Crystal record: LuHfNO2 (Pmma)

This crystal was modelled from LaZrNO2 (Pmma; itself made from LaTiNO2 by substitution) by replacing Zr by Hf, then replacing La by Lu.

The geometry is from r2SCAN (VASP, 520 eV cutoff) under symmetry constraints. Single-point runs followed with the hybrid HSE06@PBE (GPAW). Values from PBEsol (VASP) and the machine-learned potential MACE-MPA-0 follow a separate relaxation.

Computing times, on virtual CPUs of a shared server
Method | k-points | One run
r2SCAN (VASP) | 4×6×4 | not given
r2SCAN (GPAW) | 4×6×4 | 22 min on 8 CPUs
PBEsol (VASP) | 4×6×4 | not given
mBJ (VASP) | 4×6×4 | not given
HSE06@PBE (GPAW) | 2×3×2 | 4.2 min on 2 CPUs
MACE-MPA-0 | n/a | under 1 s on 1 CPU
One run is the wall time to compute the 10-atom cell from scratch, at fixed geometry with those k-points, plus any analysis of its bands, orbitals and charges, which differs between methods.

A machine-learned potential finds that this structure, once disturbed, distorts and gains at least 407 meV per atom.

The crystal is orthorhombic (Pmma). Its primitive cell in extended XYZ format, in Å:
10
Lattice="5.903 0 0 0 3.8234 0 0 0 5.9123" pbc="T T T"
N 0 1.912 2.956
N 2.951 1.912 2.956
O 0 1.912 0
O 2.951 1.912 0
O 4.427 0 4.931
O 1.476 0 0.982
Hf 1.476 1.912 1.593
Hf 4.427 1.912 4.319
Lu 1.476 0 4.731
Lu 4.427 0 1.181

Hf has 2 N at 2.01 and 4 O at 2.01 to 2.17 Å.

At 0 K, MACE-MPA-0 finds it unstable, with imaginary vibration at the zone centre (down to 333i cm⁻¹).

Property | r2SCAN | HSE06@PBE | PBEsol | MACE-MPA-0
Band gap (eV) | 1.49 | 2.13 | 1.01 | n/a
Formation energy (eV/atom) | −2.750 | n/a | −2.530 | −2.525
Volume per atom (Å³) | 13.34 | n/a | 13.22 | 13.43
Harmonic-mean electron mass (m_e) | 0.455 | n/a | 0.317 | n/a
Harmonic-mean hole mass (m_e) | 0.52 | n/a | 0.50 | n/a

In r2SCAN the gap is indirect; the valence edge is mainly N p; the conduction edge is mainly Lu d.